Crystal record: GeSnC3 (R-3m)

This crystal was modelled from GeSiC3 (R-3m; itself made from C by substitution) by replacing Si by Sn.

How was it computed?
We optimised the atoms and lattice with plane-wave r2SCAN+rVV10 in our DFT code, keeping the symmetry. For comparison we relaxed it with rVV10 (our DFT code) and optB88-vdW (VASP).

Computing times, on virtual CPUs of a shared AMD EPYC server
Method | k-points | One run
r2SCAN+rVV10 (our DFT code) | 9×9×9 | 77 s on 1 CPU
r2SCAN+rVV10 (VASP) | 9×9×9 | not given
rVV10 (our DFT code) | 9×9×9 | 46 s on 1 CPU
optB88-vdW (VASP) | 9×9×9 | not given
SCAN+rVV10 (VASP) | 9×9×9 | not given
One run is the wall time to compute the 10-atom cell from scratch, at fixed geometry with those k-points, plus any analysis of its bands, orbitals and charges, which differs between methods.

A machine-learned potential finds that this structure, once disturbed, distorts and gains at least 178 meV per atom. The formation energy's elemental references include diamond-cubic C.

Where are the atoms?
The crystal is trigonal (R-3m). Its primitive cell in extended XYZ format, in Å:
10
Lattice="1.6402 2.841 0 -1.6402 2.841 0 0 -1.894 13.4397" pbc="T T T"
C 0 3.788 4.925
C 0 1.894 2.308
C 0 1.894 11.132
C 0 0 8.515
C 0 0 7.015
C 0 3.788 6.424
Sn 0 0 1.425
Sn 0 3.788 12.015
Ge 0 1.894 4.252
Ge 0 1.894 9.188

Sn has 3 C at 2.09 Å; Ge has 4 C at 1.94 to 2.01 Å.

What is known of its stability?
At 0 K, r2SCAN+rVV10 finds no imaginary vibration at the zone centre, though rVV10 finds it unstable, with imaginary vibration at the zone centre (down to 65i cm⁻¹). In r2SCAN+rVV10 it is unstable against its elements.

What does the calculation predict?
Property | Method and value
Formation energy (eV/atom) | r2SCAN+rVV10 gives 0.877, rVV10 gives 0.899, optB88-vdW gives 0.902
Volume per atom (Å³) | r2SCAN+rVV10 gives 12.53, rVV10 gives 13.13, optB88-vdW gives 13.08
Highest TO phonon at Γ (cm⁻¹) | r2SCAN+rVV10 gives 1111, rVV10 gives 1058

It has no band gap in r2SCAN+rVV10.